Crystal record: Cs2KCoF5 (P4/mbm)

The starting structure is that of CsK2PdF5 (P4/mbm), with Pd replaced by Co, K replaced by Cs, and Cs replaced by K.

Method
VASP relaxed the atoms and the lattice in PBE+U, with PBE PAW potentials (F, K_sv, Co, Cs_sv), a 520 eV cutoff, Gaussian smearing of 0.05 eV, U = 3.32 eV on Co d and 3×3×4 k-points along the computed cell's own vectors. r2SCAN was run once at that geometry, with no U, from the same starting spins. The spins are collinear and spin–orbit coupling is left out, so no moment has an orbital part. An atom's moment is the part within a sphere round it, so the atoms' moments needn't add up to the cell's. In a test, such moments on V to Ni lay typically 0.2 to 0.4 μB from measured ordered moments. In a test, a search of spin orders like the one below ended with antiparallel spins for three in four known antiferromagnets, and with parallel ones for seven in eight ferromagnets.

Computing times, on virtual CPUs of a shared Intel Xeon server
Method | k-points | Work | Runs | Total CPU time
PBE+U (VASP) | 3×3×4 | 1 cell of 18 atoms, relaxed | 5 | 2 h
r2SCAN (VASP) | 3×3×4 | 1 cell of 18 atoms, fixed geometry | 1 | 77 min
A total includes any relaxation, mostly from another method's geometry, and further runs for band edges, spin states, other properties or references, whose cells and meshes can differ.

A machine-learned potential finds that the relaxed structure, once disturbed, distorts and gains about 66 meV per atom or more. The PBE+U formation energy is against the pure elements, each relaxed by the same method but with no U on Co. It includes the fitted corrections of Wang et al. (2021) that the Materials Project uses: −0.462 eV for each F and −1.638 eV for each Co. In a test on known compounds, such values lay typically 0.05 eV per atom from measured enthalpies, and over 0.18 in one case of ten. It doesn't show whether the crystal is stable against other compounds.

Results
Property | Method and value
Net spin moment of the 18-atom cell | PBE+U gives 6.00 μB, r2SCAN gives 6.00 μB
Formation energy | PBE+U gives −2.653 eV/atom
Volume | PBE+U gives 23.13 Å³ per atom

In PBE+U the state given has parallel spins, and a gap at the computed k-points. Its spins started with sizes of 4 μB on Co. The crystal was first relaxed from a start with parallel spins, and one other pattern of signs was then tried at that geometry. The first state is the one given. The other had antiparallel spins that cancel, and lay within 1 meV per atom of Co of it, above or below. So small a difference leaves the true order open. The relaxation kept the symmetry of the atoms and their starting spins. Any distortions of under 0.02 Å were then averaged out.

Structure
The crystal is tetragonal, P4/mbm (No. 127), with a = 7.837 Å, c = 6.777 Å. These and the sites are of the conventional cell, and the computed one has 18 atoms.

Element | Site | Position | Spin moment in PBE+U (μB) | Spin moment in r2SCAN (μB)
F | 8k | 0.1267, 0.3733, 0.1947 | 0.06 | 0.07
F | 2b | 0, 0, 1/2 | 0.00 | 0.00
K | 2a | 0, 0, 0 | 0.00 | 0.00
Co | 2d | 0, 1/2, 0 | 2.73 | 2.71
Cs | 4h | 0.3230, 0.1770, 1/2 | 0.00 | 0.00